Computed properties of Zr2WMo3 (R-3m)

The starting structure is a calculated one from the Alexandria database (agm005844913).

r2SCAN: meta-GGA DFT, gave the structure
HSE06: hybrid DFT, relaxed for itself

Computing times, on virtual CPUs of a shared AMD EPYC server
Method | k-points | One run
r2SCAN | 8×8×8 | 40 s on 1 CPU
r2SCAN+rVV10+SOC | 8×8×8 | 57 s on 2 CPUs
HSE06 | 7×7×7 | 53 s on 4 CPUs
PBEsol+DMFT (w2dynamics) | 10×10×10 | not given
One run is the wall time to compute the 6-atom cell from scratch, at fixed geometry with those k-points, plus any analysis of its bands, orbitals and charges, which differs between methods. DMFT's k-points and times are for primitive cells, which can have fewer atoms, and one run covers its bands and all the iterations of its loop.

The plasma energy is the unscreened one, from the bands' slopes on the Fermi surface, which was sampled on a fine grid of its own, and not on the k-mesh. It is not the plasmon's energy, which is shifted by transitions between bands. Among metals that have been measured, Drude fits to optical data mostly come within 10% of such values for simple and noble metals. They are up to about 40% lower for transition metals and their compounds, and lower still for strongly correlated ones. The mean over directions is a root mean square. Spin-orbit coupling can matter with W: in tests on metals with 5d elements, it lowered the plasma energy by 5% typically and 17% at most. The resistivity is only the part that phonons cause in a perfect, ordered crystal, by the Boltzmann equation with harmonic phonons and no thermal expansion. In tests, half of 74 compounds measured 1.1 to 2 times r2SCAN's value, or 1.2 to 2.1 times PBEsol's, in part from their defects. A quarter measured more, carbides often several times as much, and a few about a third less than was computed. Spin-orbit coupling is left out, and can matter with W: in tests with Ta, W, Re, Ir and Pt, leaving it out put the resistivity 4 to 36% low. The mean over directions is the inverse of the mean conductivity, and is near a polycrystal's value. HSE06 tends to make a metal's bands too wide and its moments too large, so a GGA is often nearer to measurement.

The crystal is trigonal (R-3m). Its primitive cell in POSCAR format:
Zr2WMo3
1.0
2.6814 1.5481 4.4079
-2.6814 1.5481 4.4079
0 -3.0962 4.4079
Zr Mo W
2 3 1
Direct
0.3751 0.3751 0.3751
0.6249 0.6249 0.6249
0 0 0.5
0.5 0 0
0 0.5 0
0 0 0

At 0 K, r2SCAN finds no imaginary vibration in a supercell of 48 atoms.

Formation energy (eV/atom): r2SCAN gives −0.136, HSE06 gives −0.124
Volume per atom (Å³): r2SCAN gives 18.30, HSE06 gives 18.14
Resistivity from phonons at 300 K (mean over directions), in μΩ cm: r2SCAN gives 12.6
Drude plasma energy (mean over directions), in eV: r2SCAN gives 5.01

It has no band gap in r2SCAN, and the states at the Fermi level are mainly Mo d and Zr d. It has none in HSE06 either. Dynamical mean-field theory (PBEsol+DMFT in w2dynamics; U = 3.2 eV and J = 0.53 eV on Mo d) describes the paramagnet at 600 K. Such results depend on U and J. The paramagnet is a Fermi liquid. It has a mass enhancement of 1.1 and no large unscreened d moment.